Relaxed structures: Pt

Films of Pt with (001) faces were cut to different thicknesses. Each has the bulk's composition, and bare surfaces. The in-plane lattice was held at the bulk's, and all atoms relaxed.

The (001) surface of Pt (Fm-3m), 5.9 Å film, relaxed in PBEsol (VASP):
3
Lattice="2.7693 0 0 0 2.7693 0 0 0 16.9166" pbc="T T F"
Pt 1.385 1.385 6.56
Pt 0 0 8.458
Pt 1.385 1.385 10.356

The (001) surface of Pt (Fm-3m), 9.8 Å film, relaxed in PBEsol (VASP):
5
Lattice="2.7693 0 0 0 2.7693 0 0 0 20.8333" pbc="T T F"
Pt 1.385 1.385 6.563
Pt 0 0 8.469
Pt 1.385 1.385 10.417
Pt 0 0 12.365
Pt 1.385 1.385 14.271

The (001) surface of Pt (Fm-3m), 13.7 Å film, relaxed in PBEsol (VASP):
7
Lattice="2.7693 0 0 0 2.7693 0 0 0 24.7499" pbc="T T F"
Pt 1.385 1.385 6.559
Pt 0 0 8.463
Pt 1.385 1.385 10.417
Pt 0 0 12.375
Pt 1.385 1.385 14.333
Pt 0 0 16.287
Pt 1.385 1.385 18.191

The (001) surface of Pt (Fm-3m), 17.6 Å film, relaxed in PBEsol (VASP):
9
Lattice="2.7693 0 0 0 2.7693 0 0 0 28.6666" pbc="T T F"
Pt 1.385 1.385 6.563
Pt 0 0 8.464
Pt 1.385 1.385 10.414
Pt 0 0 12.371
Pt 1.385 1.385 14.333
Pt 0 0 16.296
Pt 1.385 1.385 18.252
Pt 0 0 20.202
Pt 1.385 1.385 22.104
